Computed properties of CaPb3Ga4O10 (P1)

CaPb3Ga4O10 was derived from Ca2Ga2O5 (Ima2) by replacing 75% of the Ca by Pb in an ordered pattern.

Method
PBEsol: plane-wave DFT (our DFT code), gave the structure
HSE06: hybrid DFT (VASP), at the PBEsol geometry

Computing times, on virtual CPUs of a shared AMD EPYC server
Method | k-points | One run
PBEsol (our DFT code) | 4×4×4 | 1.8 min on 1 CPU
r2SCAN (our DFT code) | 4×4×4 | 80 s on 1 CPU
HSE06 (VASP) | 2×2×2 | not given
One run is the wall time to compute the 18-atom cell from scratch, at fixed geometry with those k-points, plus any analysis of its bands, orbitals and charges, which differs between methods.

Spin-orbit coupling is left out of the properties listed below, though the crystal holds Pb.

Structure
Triclinic, P1 (No. 1), with a = 5.585 Å, b = 5.739 Å, c = 8.393 Å, α = 109.6°, β = 108.8°, γ = 90.2°
O (0.084, 0.415, 0.504), (0.577, 0.587, 0.465), (0.246, 0.735, 0.993), (0.267, 0.273, 0.022), (0.757, 0.259, 0.025), (0.739, 0.750, 0.986), (0.380, 0.916, 0.724), (0.624, 0.059, 0.284), (0.075, 0.700, 0.280), (0.830, 0.310, 0.724)
Pb (0.858, 0.912, 0.774), (0.104, 0.083, 0.225), (0.384, 0.366, 0.780)
Ca (0.614, 0.631, 0.209)
Ga (0.490, 0.002, 0.009), (0.996, 0.502, 0.005), (0.760, 0.325, 0.496), (0.267, 0.675, 0.495)

Properties
Band gap (eV): PBEsol gives 1.38, HSE06 gives 2.67
Formation energy (eV/atom): PBEsol gives −1.713
Volume per atom (Å³): PBEsol gives 13.22
Bulk modulus (GPa): PBEsol gives 116

In PBEsol the gap is nearly direct; the valence edge is mainly O p and Pb s.

Stability
At 0 K, PBEsol finds no imaginary vibration at the zone centre, though the machine-learned potential MACE-MPA-0+D3(BJ) finds a vibration that is very soft or unstable. Its PBEsol energy of mixing from Ca2Ga2O5 and Pb2Ga2O5 in the Ima2 structure is +3 meV/atom.